Computed properties of In4SnS3 (I4/mmm)

In4SnS3 was modelled from In4GeS3 (I4/mmm) by replacing Ge by Sn.

We optimised the atoms and lattice with plane-wave r2SCAN in our DFT code, keeping the symmetry. For comparison we relaxed it with the hybrid HSE06 (our DFT code) and PBEsol (our DFT code).

Computing times, on virtual CPUs of a shared Intel Xeon server
Method | k-points | One run
r2SCAN (our DFT code) | 10×10×10 | 2.6 min on 1 CPU
PBEsol (our DFT code) | 10×10×10 | 77 s on 1 CPU
HSE06 (our DFT code) | 8×8×8 | 61 s on 12 CPUs
One run is the wall time to compute the 8-atom cell from scratch, at fixed geometry with those k-points, plus any analysis of its bands, orbitals and charges, which differs between methods.

A machine-learned potential finds that this structure, once disturbed, distorts and gains at least 5 meV per atom. The formation energy's elemental references include the S8 molecule. HSE06 tends to make a metal's bands too wide and its moments too large, so a GGA is often nearer to measurement. The density of states is a broadened average over interpolated bands, and can be 20% or more from the value at the Fermi level itself.

data_In4SnS3
_symmetry_space_group_name_H-M 'I4/mmm'
_symmetry_Int_Tables_number 139
_cell_length_a 5.776
_cell_length_b 5.776
_cell_length_c 11.299
_cell_angle_alpha 90
_cell_angle_beta 90
_cell_angle_gamma 90
loop_
_atom_site_label
_atom_site_fract_x
_atom_site_fract_y
_atom_site_fract_z
S1 0 0 0.5
S2 0 0.5 0.25
Sn1 0 0 0
In1 0 0.5 0
In2 0 0 0.2583

Property | Method and value
Formation energy (eV/atom) | r2SCAN gives −0.443, HSE06 gives −0.331, PBEsol gives −0.355
Volume per atom (Å³) | r2SCAN gives 23.56, HSE06 gives 23.49, PBEsol gives 22.97
Bulk modulus (GPa) | PBEsol gives 63
Density of states at E_F (states/eV per atom) | r2SCAN gives 0.25, HSE06 gives 0.23, PBEsol gives 0.26
Shear modulus (GPa) | PBEsol gives 28

It has no band gap in r2SCAN, and the states at the Fermi level are mainly In s and S p. It has none in HSE06 either. N12 in the program VASP disagrees on the formation energy, giving −0.181 eV/atom.

At 0 K, r2SCAN finds a vibration that is very soft or unstable, though PBEsol finds no imaginary vibration at the zone centre.